Relaxed structures: InGa2AlP4

One point defect at a time was put into InGa2AlP4: In-on-Al antisite; Al-on-In antisite; P-on-In antisite. The perfect cell has 32 atoms. Its lattice was held, and the atoms relaxed.

InGa2AlP4 (Amm2), relaxed in r2SCAN (VASP):
{"group": "Amm2", "cell": {"a": 3.93, "b": 7.861, "c": 11.155}, "sites": [["Al", "2b", 0.5, 0, 0.5003], ["Ga", "4d", 0, 0.2499, 0.2502], ["In", "2b", 0.5, 0, 0.999], ["P", "2a", 0, 0, 0.1357], ["P", "2a", 0, 0, 0.625], ["P", "4e", 0.5, 0.2391, 0.3699]]}

A neutral In-on-Al antisite in InGa2AlP4 (Amm2), 32-atom cell, relaxed in r2SCAN (VASP):
{"group": "Cmm2", "cell": {"a": 7.859, "b": 15.722, "c": 11.155}, "sites": [["Al", "2a", 0, 0, 0.4994], ["Al", "4e", 0, 0.2516, 0], ["Ga", "8f", 0.2476, 0.1259, 0.2476], ["Ga", "8f", 0.2478, 0.1261, 0.7523], ["In", "2a", 0, 0, 0.0005], ["In", "2b", 0, 0.5, 0.001], ["In", "2b", 0, 0.5, 0.4995], ["In", "4e", 0, 0.248, 0.5006], ["P", "4c", 0.25, 0.25, 0.364], ["P", "4c", 0.25, 0.25, 0.8775], ["P", "4d", 0.2377, 0, 0.3674], ["P", "4d", 0.2497, 0.5, 0.8643], ["P", "4e", 0, 0.1185, 0.6305], ["P", "4e", 0, 0.1316, 0.1271], ["P", "4e", 0, 0.3701, 0.1308], ["P", "4e", 0, 0.3732, 0.6379]]}

A neutral In-on-Al antisite in InGa2AlP4 (Amm2), 32-atom cell, relaxed in PBEsol (VASP):
{"group": "Cmm2", "cell": {"a": 7.851, "b": 15.696, "c": 11.139}, "sites": [["Al", "2a", 0, 0, 0.4993], ["Al", "4e", 0, 0.2517, 0.9998], ["Ga", "8f", 0.2477, 0.1258, 0.2476], ["Ga", "8f", 0.2479, 0.1261, 0.7522], ["In", "2a", 0, 0, 0.0005], ["In", "2b", 0, 0.5, 0.001], ["In", "2b", 0, 0.5, 0.4995], ["In", "4e", 0, 0.2481, 0.5006], ["P", "4c", 0.25, 0.25, 0.364], ["P", "4c", 0.25, 0.25, 0.877], ["P", "4d", 0.2382, 0, 0.3673], ["P", "4d", 0.2497, 0.5, 0.8643], ["P", "4e", 0, 0.1187, 0.6309], ["P", "4e", 0, 0.1314, 0.1274], ["P", "4e", 0, 0.3703, 0.1312], ["P", "4e", 0, 0.3733, 0.6378]]}

A neutral Al-on-In antisite in InGa2AlP4 (Amm2), 32-atom cell, relaxed in r2SCAN (VASP):
{"group": "Cmm2", "cell": {"a": 7.859, "b": 15.722, "c": 11.155}, "sites": [["Al", "2a", 0, 0, 0.5007], ["Al", "2b", 0, 0.5, 0.0003], ["Al", "2b", 0, 0.5, 0.4994], ["Al", "4e", 0, 0.2519, 0.9997], ["Ga", "8f", 0.2475, 0.3761, 0.7523], ["Ga", "8f", 0.2482, 0.3759, 0.2475], ["In", "2a", 0, 0, 0.0003], ["In", "4e", 0, 0.248, 0.5008], ["P", "4c", 0.25, 0.25, 0.3621], ["P", "4c", 0.25, 0.25, 0.8753], ["P", "4d", 0.2375, 0.5, 0.8722], ["P", "4d", 0.2496, 0, 0.375], ["P", "4e", 0, 0.1182, 0.6335], ["P", "4e", 0, 0.1314, 0.1295], ["P", "4e", 0, 0.3768, 0.1226], ["P", "4e", 0, 0.3798, 0.6293]]}

A neutral Al-on-In antisite in InGa2AlP4 (Amm2), 32-atom cell, relaxed in PBEsol (VASP):
{"group": "Cmm2", "cell": {"a": 7.851, "b": 15.696, "c": 11.139}, "sites": [["Al", "2a", 0, 0, 0.5004], ["Al", "2b", 0, 0.5, 0.0004], ["Al", "2b", 0, 0.5, 0.4992], ["Al", "4e", 0, 0.2517, 0.9996], ["Ga", "8f", 0.2475, 0.3759, 0.7522], ["Ga", "8f", 0.2481, 0.3759, 0.2476], ["In", "2a", 0, 0, 0.0003], ["In", "4e", 0, 0.248, 0.5008], ["P", "4c", 0.25, 0.25, 0.3622], ["P", "4c", 0.25, 0.25, 0.8749], ["P", "4d", 0.238, 0.5, 0.872], ["P", "4d", 0.2497, 0, 0.3745], ["P", "4e", 0, 0.1184, 0.6338], ["P", "4e", 0, 0.1312, 0.1299], ["P", "4e", 0, 0.3766, 0.1231], ["P", "4e", 0, 0.3796, 0.6294]]}

A neutral P-on-In antisite in InGa2AlP4 (Amm2), 32-atom cell, relaxed in r2SCAN (VASP):
{"group": "Cmm2", "cell": {"a": 7.859, "b": 15.722, "c": 11.155}, "sites": [["Al", "2a", 0, 0, 0.5], ["Al", "2b", 0, 0.5, 0.4977], ["Al", "4e", 0, 0.2497, 0.9987], ["Ga", "8f", 0.2456, 0.3754, 0.7514], ["Ga", "8f", 0.2483, 0.375, 0.2476], ["In", "2a", 0, 0, 0.0022], ["In", "4e", 0, 0.248, 0.5017], ["P", "2b", 0, 0.5, 0.0005], ["P", "4c", 0.25, 0.25, 0.3639], ["P", "4c", 0.25, 0.25, 0.8746], ["P", "4d", 0.2347, 0.5, 0.8711], ["P", "4d", 0.2497, 0, 0.3738], ["P", "4e", 0, 0.1177, 0.6342], ["P", "4e", 0, 0.131, 0.1295], ["P", "4e", 0, 0.3688, 0.1258], ["P", "4e", 0, 0.3804, 0.6284]]}

A neutral P-on-In antisite in InGa2AlP4 (Amm2), 32-atom cell, relaxed in PBEsol (VASP):
{"group": "Cmm2", "cell": {"a": 7.851, "b": 15.696, "c": 11.139}, "sites": [["Al", "2a", 0, 0, 0.5001], ["Al", "2b", 0, 0.5, 0.4976], ["Al", "4e", 0, 0.2503, 0.9984], ["Ga", "8f", 0.2456, 0.3755, 0.7515], ["Ga", "8f", 0.2486, 0.3752, 0.2476], ["In", "2a", 0, 0, 0.0022], ["In", "4e", 0, 0.2478, 0.5017], ["P", "2b", 0, 0.5, 0.0011], ["P", "4c", 0.25, 0.25, 0.3636], ["P", "4c", 0.25, 0.25, 0.8742], ["P", "4d", 0.2352, 0.5, 0.8715], ["P", "4d", 0.2494, 0, 0.3735], ["P", "4e", 0, 0.1178, 0.6347], ["P", "4e", 0, 0.1312, 0.1297], ["P", "4e", 0, 0.3707, 0.1254], ["P", "4e", 0, 0.3802, 0.6287]]}
